Relaxed structures: ScBi3Sb2Te9

In ScBi3Sb2Te9, one Bi atom in 9 (site 3 of 3) was replaced by Sn or Pb. All runs used one cell of 45 atoms, in which the atoms and the lattice relaxed.

ScBi3Sb2Te9 (P3m1), relaxed in r2SCAN+D3(BJ):
{"group": "P3m1", "cell": {"a": 4.309, "c": 31.197}, "sites": [["Bi", "1a", 0, 0, 0.3994], ["Bi", "1b", "1/3", "2/3", 0.9363], ["Bi", "1c", "2/3", "1/3", 0.2661], ["Sb", "1a", 0, 0, 0.6048], ["Sb", "1b", "1/3", "2/3", 0.7304], ["Sc", "1c", "2/3", "1/3", 0.0629], ["Te", "1a", 0, 0, 0.0056], ["Te", "1a", 0, 0, 0.2105], ["Te", "1a", 0, 0, 0.7846], ["Te", "1b", "1/3", "2/3", 0.109], ["Te", "1b", "1/3", "2/3", 0.3337], ["Te", "1b", "1/3", "2/3", 0.5511], ["Te", "1c", "2/3", "1/3", 0.4559], ["Te", "1c", "2/3", "1/3", 0.6684], ["Te", "1c", "2/3", "1/3", 0.8812]]}

ScBi3Sb2Te9 (P3m1), relaxed in rVV10:
{"group": "P3m1", "cell": {"a": 4.4, "c": 31.028}, "sites": [["Bi", "1a", 0, 0, 0.4007], ["Bi", "1b", "1/3", "2/3", 0.9349], ["Bi", "1c", "2/3", "1/3", 0.2647], ["Sb", "1a", 0, 0, 0.603], ["Sb", "1b", "1/3", "2/3", 0.7324], ["Sc", "1c", "2/3", "1/3", 0.0637], ["Te", "1a", 0, 0, 0.0063], ["Te", "1a", 0, 0, 0.208], ["Te", "1a", 0, 0, 0.7879], ["Te", "1b", "1/3", "2/3", 0.1101], ["Te", "1b", "1/3", "2/3", 0.334], ["Te", "1b", "1/3", "2/3", 0.5482], ["Te", "1c", "2/3", "1/3", 0.4587], ["Te", "1c", "2/3", "1/3", 0.6688], ["Te", "1c", "2/3", "1/3", 0.8787]]}

ScBi3Sb2Te9 (P3m1), relaxed in r2SCAN+rVV10:
{"group": "P3m1", "cell": {"a": 4.311, "c": 31.216}, "sites": [["Bi", "1a", 0, 0, 0.6006], ["Bi", "1b", "1/3", "2/3", 0.0637], ["Bi", "1c", "2/3", "1/3", 0.7338], ["Sb", "1a", 0, 0, 0.3953], ["Sb", "1b", "1/3", "2/3", 0.2696], ["Sc", "1c", "2/3", "1/3", 0.9371], ["Te", "1a", 0, 0, 0.2153], ["Te", "1a", 0, 0, 0.7894], ["Te", "1a", 0, 0, 0.9944], ["Te", "1b", "1/3", "2/3", 0.449], ["Te", "1b", "1/3", "2/3", 0.6662], ["Te", "1b", "1/3", "2/3", 0.8909], ["Te", "1c", "2/3", "1/3", 0.1189], ["Te", "1c", "2/3", "1/3", 0.3316], ["Te", "1c", "2/3", "1/3", 0.544]]}

Sn substituting for Bi (site 3 of 3) in ScBi3Sb2Te9 (P3m1), 1 in 9, relaxed in r2SCAN+D3(BJ):
{"group": "P31m", "cell": {"a": 7.433, "c": 31.162}, "sites": [["Bi", "2b", "1/3", "2/3", 0.0636], ["Bi", "3c", 0, 0.3334, 0.7351], ["Bi", "3c", 0, 0.6668, 0.601], ["Sb", "1a", 0, 0, 0.269], ["Sb", "2b", "1/3", "2/3", 0.2691], ["Sb", "3c", 0, 0.6666, 0.3957], ["Sc", "3c", 0, 0.3321, 0.9367], ["Sn", "1a", 0, 0, 0.0622], ["Te", "1a", 0, 0, 0.4499], ["Te", "1a", 0, 0, 0.6668], ["Te", "1a", 0, 0, 0.8891], ["Te", "2b", "1/3", "2/3", 0.4499], ["Te", "2b", "1/3", "2/3", 0.6669], ["Te", "2b", "1/3", "2/3", 0.8899], ["Te", "3c", 0, 0.3307, 0.1178], ["Te", "3c", 0, 0.3333, 0.5441], ["Te", "3c", 0, 0.3333, 0.3321], ["Te", "3c", 0, 0.6662, 0.7911], ["Te", "3c", 0, 0.6667, 0.2146], ["Te", "3c", 0, 0.6693, 0.9931]]}

Sn substituting for Bi (site 3 of 3) in ScBi3Sb2Te9 (P3m1), 1 in 9, relaxed in rVV10:
{"group": "P31m", "cell": {"a": 7.595, "c": 31.04}, "sites": [["Bi", "2b", "1/3", "2/3", 0.0653], ["Bi", "3c", 0, 0.3334, 0.7368], ["Bi", "3c", 0, 0.6668, 0.5998], ["Sb", "1a", 0, 0, 0.2667], ["Sb", "2b", "1/3", "2/3", 0.2672], ["Sb", "3c", 0, 0.6664, 0.3971], ["Sc", "3c", 0, 0.3318, 0.936], ["Sn", "1a", 0, 0, 0.0634], ["Te", "1a", 0, 0, 0.4524], ["Te", "1a", 0, 0, 0.6671], ["Te", "1a", 0, 0, 0.8879], ["Te", "2b", "1/3", "2/3", 0.4525], ["Te", "2b", "1/3", "2/3", 0.6671], ["Te", "2b", "1/3", "2/3", 0.8886], ["Te", "3c", 0, 0.3326, 0.1205], ["Te", "3c", 0, 0.3333, 0.5417], ["Te", "3c", 0, 0.3336, 0.3317], ["Te", "3c", 0, 0.6662, 0.7938], ["Te", "3c", 0, 0.6665, 0.9913], ["Te", "3c", 0, 0.6673, 0.2115]]}

Sn substituting for Bi (site 3 of 3) in ScBi3Sb2Te9 (P3m1), 1 in 9, relaxed in r2SCAN+rVV10:
{"group": "P31m", "cell": {"a": 7.437, "c": 31.184}, "sites": [["Bi", "2b", "1/3", "2/3", 0.0637], ["Bi", "3c", 0, 0.3334, 0.735], ["Bi", "3c", 0, 0.6668, 0.6009], ["Sb", "1a", 0, 0, 0.2689], ["Sb", "2b", "1/3", "2/3", 0.269], ["Sb", "3c", 0, 0.6666, 0.3957], ["Sc", "3c", 0, 0.3321, 0.9368], ["Sn", "1a", 0, 0, 0.0624], ["Te", "1a", 0, 0, 0.45], ["Te", "1a", 0, 0, 0.6667], ["Te", "1a", 0, 0, 0.8892], ["Te", "2b", "1/3", "2/3", 0.45], ["Te", "2b", "1/3", "2/3", 0.6668], ["Te", "2b", "1/3", "2/3", 0.89], ["Te", "3c", 0, 0.3307, 0.1181], ["Te", "3c", 0, 0.3333, 0.5439], ["Te", "3c", 0, 0.3333, 0.332], ["Te", "3c", 0, 0.6663, 0.791], ["Te", "3c", 0, 0.6666, 0.2145], ["Te", "3c", 0, 0.6693, 0.9933]]}

Pb substituting for Bi (site 3 of 3) in ScBi3Sb2Te9 (P3m1), 1 in 9, relaxed in r2SCAN+D3(BJ):
{"group": "P31m", "cell": {"a": 7.438, "c": 31.215}, "sites": [["Bi", "2b", "1/3", "2/3", 0.0647], ["Bi", "3c", 0, 0.3333, 0.7351], ["Bi", "3c", 0, 0.6667, 0.601], ["Pb", "1a", 0, 0, 0.0612], ["Sb", "1a", 0, 0, 0.2699], ["Sb", "2b", "1/3", "2/3", 0.27], ["Sb", "3c", 0, 0.6666, 0.3963], ["Sc", "3c", 0, 0.3328, 0.9356], ["Te", "1a", 0, 0, 0.4504], ["Te", "1a", 0, 0, 0.6669], ["Te", "1a", 0, 0, 0.8877], ["Te", "2b", "1/3", "2/3", 0.4504], ["Te", "2b", "1/3", "2/3", 0.6669], ["Te", "2b", "1/3", "2/3", 0.8877], ["Te", "3c", 0, 0.3333, 0.5443], ["Te", "3c", 0, 0.334, 0.3329], ["Te", "3c", 0, 0.3412, 0.1191], ["Te", "3c", 0, 0.6634, 0.9905], ["Te", "3c", 0, 0.6665, 0.7909], ["Te", "3c", 0, 0.6684, 0.2158]]}

Pb substituting for Bi (site 3 of 3) in ScBi3Sb2Te9 (P3m1), 1 in 9, relaxed in rVV10:
{"group": "P31m", "cell": {"a": 7.607, "c": 31.016}, "sites": [["Bi", "2b", "1/3", "2/3", 0.066], ["Bi", "3c", 0, 0.3333, 0.7368], ["Bi", "3c", 0, 0.6667, 0.5998], ["Pb", "1a", 0, 0, 0.0621], ["Sb", "1a", 0, 0, 0.2673], ["Sb", "2b", "1/3", "2/3", 0.2675], ["Sb", "3c", 0, 0.6665, 0.3975], ["Sc", "3c", 0, 0.3327, 0.9353], ["Te", "1a", 0, 0, 0.4527], ["Te", "1a", 0, 0, 0.6671], ["Te", "1a", 0, 0, 0.8874], ["Te", "2b", "1/3", "2/3", 0.4528], ["Te", "2b", "1/3", "2/3", 0.6671], ["Te", "2b", "1/3", "2/3", 0.8873], ["Te", "3c", 0, 0.3333, 0.5418], ["Te", "3c", 0, 0.3344, 0.3323], ["Te", "3c", 0, 0.3392, 0.1214], ["Te", "3c", 0, 0.663, 0.99], ["Te", "3c", 0, 0.6665, 0.7938], ["Te", "3c", 0, 0.6688, 0.212]]}

Pb substituting for Bi (site 3 of 3) in ScBi3Sb2Te9 (P3m1), 1 in 9, relaxed in r2SCAN+rVV10:
{"group": "P31m", "cell": {"a": 7.443, "c": 31.226}, "sites": [["Bi", "2b", "1/3", "2/3", 0.0648], ["Bi", "3c", 0, 0.3333, 0.735], ["Bi", "3c", 0, 0.6667, 0.601], ["Pb", "1a", 0, 0, 0.0614], ["Sb", "1a", 0, 0, 0.2698], ["Sb", "2b", "1/3", "2/3", 0.2699], ["Sb", "3c", 0, 0.6666, 0.3963], ["Sc", "3c", 0, 0.3328, 0.9357], ["Te", "1a", 0, 0, 0.4505], ["Te", "1a", 0, 0, 0.6668], ["Te", "1a", 0, 0, 0.8878], ["Te", "2b", "1/3", "2/3", 0.4505], ["Te", "2b", "1/3", "2/3", 0.6668], ["Te", "2b", "1/3", "2/3", 0.8877], ["Te", "3c", 0, 0.3333, 0.5442], ["Te", "3c", 0, 0.334, 0.3329], ["Te", "3c", 0, 0.341, 0.1193], ["Te", "3c", 0, 0.6634, 0.9906], ["Te", "3c", 0, 0.6665, 0.7909], ["Te", "3c", 0, 0.6685, 0.2156]]}
